Relaxed structures: V5Co

Biaxial strain was applied to V5Co in the (001) plane. Positive strain is tensile. Indices refer to the conventional cell of the ordered crystal (Cmmm). On the cubic axes of the simpler crystal in which V and Co aren't told apart, (001) is of the type {110}. The atoms and the rest of the lattice relaxed, so that the only stress is the imposed one.

V5Co (Cmmm), -0.75% biaxial strain in the (001) plane, relaxed in r2SCAN (VASP):
{"group": "Cmmm", "cell": {"a": 2.926, "b": 12.25, "c": 4.199}, "sites": [["Co", "2c", 0, 0.5, 0.5], ["V", "2a", 0, 0, 0], ["V", "4i", 0, 0.3342, 0], ["V", "4j", 0, 0.1634, 0.5]]}

V5Co (Cmmm), -0.75% biaxial strain in the (001) plane, relaxed in PBEsol (VASP):
{"group": "Cmmm", "cell": {"a": 2.906, "b": 12.145, "c": 4.163}, "sites": [["Co", "2c", 0, 0.5, 0.5], ["V", "2a", 0, 0, 0], ["V", "4i", 0, 0.3343, 0], ["V", "4j", 0, 0.1635, 0.5]]}

V5Co (Cmmm), +0.75% biaxial strain in the (001) plane, relaxed in r2SCAN (VASP):
{"group": "Cmmm", "cell": {"a": 2.97, "b": 12.435, "c": 4.115}, "sites": [["Co", "2c", 0, 0.5, 0.5], ["V", "2a", 0, 0, 0], ["V", "4i", 0, 0.3344, 0], ["V", "4j", 0, 0.1632, 0.5]]}

V5Co (Cmmm), +0.75% biaxial strain in the (001) plane, relaxed in PBEsol (VASP):
{"group": "Cmmm", "cell": {"a": 2.95, "b": 12.328, "c": 4.087}, "sites": [["Co", "2c", 0, 0.5, 0.5], ["V", "2a", 0, 0, 0], ["V", "4i", 0, 0.3345, 0], ["V", "4j", 0, 0.1633, 0.5]]}

V5Co (Cmmm), +1.5% biaxial strain in the (001) plane, relaxed in r2SCAN (VASP):
{"group": "Cmmm", "cell": {"a": 2.992, "b": 12.528, "c": 4.077}, "sites": [["Co", "2c", 0, 0.5, 0.5], ["V", "2a", 0, 0, 0], ["V", "4i", 0, 0.3344, 0], ["V", "4j", 0, 0.1632, 0.5]]}

V5Co (Cmmm), +1.5% biaxial strain in the (001) plane, relaxed in PBEsol (VASP):
{"group": "Cmmm", "cell": {"a": 2.972, "b": 12.42, "c": 4.05}, "sites": [["Co", "2c", 0, 0.5, 0.5], ["V", "2a", 0, 0, 0], ["V", "4i", 0, 0.3345, 0], ["V", "4j", 0, 0.1632, 0.5]]}

V5Co (Cmmm), +1.5% biaxial strain in the (001) plane, other dimensions held, relaxed in r2SCAN (VASP):
{"group": "Cmmm", "cell": {"a": 2.992, "b": 12.528, "c": 4.155}, "sites": [["Co", "2c", 0, 0.5, 0.5], ["V", "2a", 0, 0, 0], ["V", "4i", 0, 0.3344, 0], ["V", "4j", 0, 0.1632, 0.5]]}

V5Co (Cmmm), +1.5% biaxial strain in the (001) plane, other dimensions held, relaxed in PBEsol (VASP):
{"group": "Cmmm", "cell": {"a": 2.972, "b": 12.42, "c": 4.124}, "sites": [["Co", "2c", 0, 0.5, 0.5], ["V", "2a", 0, 0, 0], ["V", "4i", 0, 0.3344, 0], ["V", "4j", 0, 0.1633, 0.5]]}
